FeVAlO4 (Imma)

The starting structure is that of FeCrAlO4 (Imma), with Cr replaced by V.

Method
VASP relaxed the atoms and the lattice in PBE+U, with PBE PAW potentials (O, Al, V_pv, Fe_pv), a 520 eV cutoff, Gaussian smearing of 0.05 eV, U = 3.25 eV on V d, U = 5.3 eV on Fe d and 5×5×5 k-points along the computed cell's own vectors. r2SCAN was run once at that geometry, with no U, from the same starting spins. The spins are collinear and spin–orbit coupling is left out, so no moment has an orbital part. An atom's moment is the part within a sphere round it, so the atoms' moments needn't add up to the cell's. In a test, such moments on V to Ni lay typically 0.2 to 0.4 μB from measured ordered moments. In a test, a search of spin orders like the one below ended with antiparallel spins for three in four known antiferromagnets, and with parallel ones for seven in eight ferromagnets.

Computing times, on virtual CPUs of a shared Intel Xeon server
Method | k-points | Work | Runs | Total CPU time
PBE+U (VASP) | 5×5×5 | 1 cell of 14 atoms, relaxed | 9 | 2.2 h
r2SCAN (VASP) | 5×5×5 | 1 cell of 14 atoms, fixed geometry | 1 | 28 min
A total includes any relaxation, mostly from another method's geometry, and further runs for band edges, spin states, other properties or references, whose cells and meshes can differ.

The PBE+U formation energy is against the pure elements, each relaxed by the same method but with no U on V or Fe. It includes the fitted corrections of Wang et al. (2021) that the Materials Project uses: −0.687 eV for each O, −1.700 eV for each V and −2.256 eV for each Fe. In a test on known compounds, such values lay typically 0.05 eV per atom from measured enthalpies, and over 0.18 in one case of ten. It doesn't show whether the crystal is stable against other compounds.

Results
Net spin moment of the 14-atom cell: PBE+U gives 4.00 μB, r2SCAN gives 4.00 μB
Formation energy: PBE+U gives −2.586 eV/atom
Volume: PBE+U gives 10.71 Å³ per atom

In PBE+U the state given has antiparallel spins that don't cancel, and a gap at the computed k-points. Its spins started with sizes of 3 μB on V and 5 μB on Fe. The crystal was first relaxed from a start with parallel spins, and two other patterns of signs were then tried at that geometry. The lower lay 22 meV per atom of Fe or V below the first state, so it was relaxed in its turn and is the one given. The first had parallel spins, with a net moment of 12.00 μB for this cell. An order that wasn't tried may lie lower. The relaxation kept the symmetry of the atoms and their starting spins. Any distortions of under 0.02 Å were then averaged out.

Structure
The crystal is orthorhombic, Imma (No. 74), with a = 5.815 Å, b = 6.017 Å, c = 8.568 Å. These and the sites are of the conventional cell, and the computed one has 14 atoms.

Element | Site | Position | Spin moment in PBE+U (μB) | Spin moment in r2SCAN (μB)
O | 8i | 0.2321, 1/4, 0.0237 | 0.04 | 0.08
O | 8h | 0, 0.0364, 0.2441 | 0.02 | 0.07
Al | 4c | 1/4, 1/4, 1/4 | 0.00 | 0.00
V | 4a | 0, 0, 0 | −1.88 | −2.00
Fe | 4e | 0, 1/4, 0.6366 | 3.71 | 3.71